Crystal record: Fe3SSe2 (P-3m1)

This crystal was modelled from Fe3SSe2 (P-6m2; itself made from FeSe by substitution) by rearranging the S and Se atoms into a pattern of space group P-3m1.

How was it computed?
The geometry is from PBE (VASP, 450 eV cutoff) under symmetry constraints. Values from the machine-learned potential SevenNet-l3i5 follow a separate relaxation.

Computing times, on virtual CPUs of a shared server
Method | k-points | One run
PBE (VASP) | 10×10×2 | 3.5 min on 8 CPUs
SevenNet-l3i5 | n/a | under 1 s on 1 CPU
One run is the wall time to compute the 12-atom cell from scratch, at fixed geometry with those k-points, plus any analysis of its bands, orbitals and charges, which differs between methods.

A machine-learned potential finds that this structure, once disturbed, distorts and gains at least 27 meV per atom. The density of states is a broadened average over interpolated bands, and can be 20% or more from the value at the Fermi level itself. The formation energy's elemental references include the S8 molecule. The spins were started parallel, and another order may lie lower.

Where are the atoms?
The crystal is trigonal (P-3m1). Its primitive cell in POSCAR format:
Fe3SSe2
1.0
3.1187 0 -1.8006
-3.1187 0 -1.8006
0 15.9729 0
S Se Fe
2 4 6
Direct
0 0 0.8344
0.3333 0.6667 0.0098
0 0 0.1584
0.3333 0.6667 0.3442
0.3333 0.6667 0.6858
0 0 0.5
0.6667 0.3333 0.77
0.6667 0.3333 0.9221
0.6667 0.3333 0.0742
0.6667 0.3333 0.2507
0.6667 0.3333 0.4221
0.6667 0.3333 0.5935

What does the calculation predict?
Property | PBE | SevenNet-l3i5
Formation energy (eV/atom) | −0.113 | −0.136
Spin moment per atom (μB) | 0.94 | n/a
Volume per atom (Å³) | 14.95 | 14.27
Bulk modulus (GPa) | n/a | 82
Density of states within 0.4 eV of E_F (states/eV per atom) | 1.10 | n/a

It has no band gap in PBE, and the states at the Fermi level are mainly Fe d.

What is known of its stability?
At 0 K, SevenNet-l3i5 finds it unstable, with imaginary vibration at the zone centre (down to 62i cm⁻¹). In PBE another ordering, of space group P63/mmc, lies 4 meV/atom lower.